Y3PSbAs (P4/mmm)

This crystal was built from Y3PSb2 (I4/mmm) by making a 1 + 1 superlattice of Sb and As (100) planes ({110} on the underlying cubic axes).

Method
The geometry is from r2SCAN (our DFT code, 500 eV cutoff) under symmetry constraints. Single-point runs followed with LDA (GPAW). Values from PBEsol (our DFT code) and the machine-learned potential PET-OMAD-S follow a separate relaxation.

Computing times, on virtual CPUs of a shared AMD EPYC server
Method | k-points | One run
r2SCAN (our DFT code) | 8×8×2 | 81 s on 1 CPU
r2SCAN (VASP) | 8×8×2 | not given
PBEsol (our DFT code) | 8×8×2 | 58 s on 1 CPU
LDA (GPAW) | 8×8×2 | not given
MS1 (VASP) | 8×8×2 | not given
TPSS (VASP) | 8×8×2 | not given
MN12-SX (VASP) | 8×8×2 | not given
HSE06 (our DFT code) | 8×8×2 | 53 s on 8 CPUs
PET-OMAD-S | n/a | under 1 s on 1 CPU
One run is the wall time to compute the 12-atom cell from scratch, at fixed geometry with those k-points, plus any analysis of its bands, orbitals and charges, which differs between methods. MN12-SX (VASP) takes its exact exchange from every second k-point along each axis.

The formation energy's elemental references include orthorhombic P. The density of states is a broadened average over interpolated bands, and can be 20% or more from the value at the Fermi level itself. A review of the runs doubts the density of states, as the k-mesh, or the interpolation on it, may be too coarse.

Structure
The crystal is tetragonal (P4/mmm). Its primitive cell in extended XYZ format, in Å:
12
Lattice="-4.1884 0 0.0004 -0.0004 0 -4.1884 0 -17.7179 0" pbc="T T T"
P 0 -8.859 0
P -2.094 0 -2.094
Y 0 0 0
Y -2.094 -8.859 -2.094
Y 0 -5.936 0
Y -2.094 -14.941 -2.094
Y 0 -11.782 0
Y -2.094 -2.777 -2.094
As 0 -2.902 0
As 0 -14.816 0
Sb -2.094 -11.877 -2.094
Sb -2.094 -5.841 -2.094

Properties
Property | Method and value
Formation energy (eV/atom) | r2SCAN gives −1.653, PBEsol gives −1.435, PET-OMAD-S gives −1.438
Volume per atom (Å³) | r2SCAN gives 25.90, PBEsol gives 24.83, PET-OMAD-S gives 24.84
Bulk modulus (GPa) | PET-OMAD-S gives 75
Density of states within 0.4 eV of E_F (states/eV per atom) | r2SCAN gives 0.09, PBEsol gives 0.13, LDA gives 0.13

It has no band gap in r2SCAN. It has none in MN12-SX or HSE06 either.

Stability
At 0 K, PBEsol finds no imaginary vibration at the zone centre.